Computed properties of CoNiB (Ima2)

The starting structure is that of Co2B (I4/mcm), with 1/2 of the Co replaced by Ni in one ordered arrangement.

Method
We optimised the atoms and lattice with plane-wave PBEsol in VASP, keeping the symmetry. For comparison we relaxed it with the machine-learned potential PET-OMat-S.

Computing times, on virtual CPUs of a shared server
Method | k-points | One run
PBEsol (VASP) | 12×12×12 | 3.3 min on 6 CPUs
PET-OMat-S | n/a | under 1 s on 1 CPU
One run is the wall time to compute the 6-atom cell from scratch, at fixed geometry with those k-points, plus any analysis of its bands, orbitals and charges, which differs between methods.

The density of states is a broadened average over interpolated bands, and can be 20% or more from the value at the Fermi level itself. The spins were started parallel, and another order may lie lower.

Structure
The crystal is orthorhombic (Ima2). Its primitive cell in POSCAR format:
CoNiB
1.0
2.0785 -2.4581 2.4604
-2.0785 2.4581 2.4604
-2.0785 -2.4581 -2.4604
B Co Ni
2 2 2
Direct
0.2529 0.7529 0.5
0.2529 0.2529 0
0.4129 0.3318 0.5811
0.7507 0.8318 0.4189
0.0809 0.6653 0.9156
0.7496 0.1653 0.0844

Stability
At 0 K, PET-OMat-S finds no imaginary vibration in a supercell of 48 atoms.

Properties
Property | Method and value
Formation energy (eV/atom) | PBEsol gives −0.301, PET-OMat-S gives −0.239
Spin moment per atom (μB) | PBEsol gives 0.10
Volume per atom (Å³) | PBEsol gives 8.38, PET-OMat-S gives 8.68
Bulk modulus (GPa) | PET-OMat-S gives 257
Density of states at E_F (states/eV per atom) | PBEsol gives 1.00

It has no band gap in PBEsol, and the states at the Fermi level are mainly Co d and Ni d.